HfTi3Se5O3 (Pmm2)

This crystal was derived from HfV3O8 (Pmmm; itself made from VO2 by substitution) by replacing V by Ta, then replacing 62.5% of the O by Se in an ordered pattern, then replacing Ta by Ti.

Method
The geometry is from PBEsol (420 eV cutoff) under symmetry constraints. Single-point runs followed with r2SCAN. Values from the machine-learned potential SevenNet-l3i5 follow a separate relaxation.

Computing times, on virtual CPUs of a shared Intel Xeon (Granite Rapids) server
Method | k-points | One run
PBEsol | 10×4×4 | 3.8 min on 1 CPU
r2SCAN | 10×4×4 | 7.4 min on 2 CPUs
SevenNet-l3i5 | n/a | under 1 s on 1 CPU
One run is the wall time to compute the 12-atom cell from scratch, at fixed geometry with those k-points, plus any analysis of its bands, orbitals and charges, which differs between methods.

A machine-learned potential finds that this structure, once disturbed, distorts and gains at least 56 meV per atom. The density of states is a broadened average over interpolated bands, and can be 20% or more from the value at the Fermi level itself.

Structure
The crystal is orthorhombic (Pmm2). Its primitive cell in POSCAR format:
HfTi3Se5O3
1.0
0 0 -3.2639
0 -8.7989 0
-7.8039 0 0
O Se Ti Hf
3 5 3 1
Direct
0 0 0.702
0 0 0.3946
0 0.5 0.1912
0.5 0.2903 0.4734
0.5 0.7097 0.4734
0 0.5 0.7803
0.5 0.8065 0.029
0.5 0.1935 0.029
0 0 0.9302
0.5 0 0.5108
0 0.5 0.4488
0.5 0.5 0.0372

Properties
Property | Method and value
Formation energy (eV/atom) | PBEsol gives −1.717, SevenNet-l3i5 gives −1.686
Volume per atom (Å³) | PBEsol gives 18.68, SevenNet-l3i5 gives 20.01
Density of states within 0.4 eV of E_F (states/eV per atom) | PBEsol gives 0.27, r2SCAN gives 0.21

It has no band gap in PBEsol, and the states at the Fermi level are mainly Ti d and Se p.

Stability
At 0 K, SevenNet-l3i5 finds it unstable, with imaginary vibration at the zone centre (down to 124i cm⁻¹).